Computed properties of Mg2CdZnTe4 (Pmm2)

The starting structure is that of MgCdTe2 (P-4m2), with half of the Cd replaced by Zn in one ordered arrangement.

How was it computed?
Structure relaxed by r2SCAN in our DFT code. Also run on that structure: G0W0@HSE06 (VASP). Relaxed separately: PBEsol (our DFT code).

Computing times, on virtual CPUs of a shared AMD EPYC server
Method | k-points | One run
r2SCAN (our DFT code) | 6×3×4 | 73 s on 1 CPU
PBEsol (our DFT code) | 6×3×4 | 34 s on 1 CPU
r2SCAN+D3(BJ)-ATM (our DFT code) | 6×3×4 | 63 s on 1 CPU
TASK (GPAW) | 6×3×4 | not given
HSE06 (VASP) | 3×2×3 | not given
MN12-SX (VASP) | 3×2×3 | not given
G0W0@HSE06 (VASP) | 3×1×2 | not given
evGW0@r2SCAN (VASP) | 3×1×2 | not given
One run is the wall time to compute the 8-atom cell from scratch, at fixed geometry with those k-points, plus any analysis of its bands, orbitals and charges, which differs between methods.

The G0W0@HSE06 gap is rough, as its basis and k-mesh aren't fully converged. Spin-orbit coupling is left out of the properties listed below, though the crystal holds Te.

Where are the atoms?
{"space_group": "Pmm2 (No. 25)", "abc_angstrom": [4.515, 9.067, 6.404], "angles": [90, 90, 90], "sites": [["Mg", "2h", 0.5, 0.2416, 0.5006], ["Zn", "1a", 0, 0, 0.0011], ["Cd", "1b", 0, 0.5, 0.0011], ["Te", "1c", 0.5, 0, 0.7722], ["Te", "2g", 0, 0.2378, 0.2448], ["Te", "1d", 0.5, 0.5, 0.735]]}

What does the calculation predict?
Property | Method and value
Band gap (eV) | r2SCAN gives 2.03, G0W0@HSE06 gives 2.86, PBEsol gives 1.46
Formation energy (eV/atom) | r2SCAN gives −0.801, PBEsol gives −0.596
Volume per atom (Å³) | r2SCAN gives 32.77, PBEsol gives 32.11
Mean static permittivity | r2SCAN gives 8.9, PBEsol gives 9.7
Bulk modulus (GPa) | PBEsol gives 40
Harmonic-mean electron mass (m_e) | r2SCAN gives 0.157, PBEsol gives 0.122

In r2SCAN the gap is direct; the valence edge is mainly Te p; the conduction edge is mainly Te s, Cd s and Zn s. The self-consistent evGW0@r2SCAN in the program VASP gives a band gap of 2.81 eV.

What is known of its stability?
At 0 K, r2SCAN finds no imaginary vibration at the zone centre.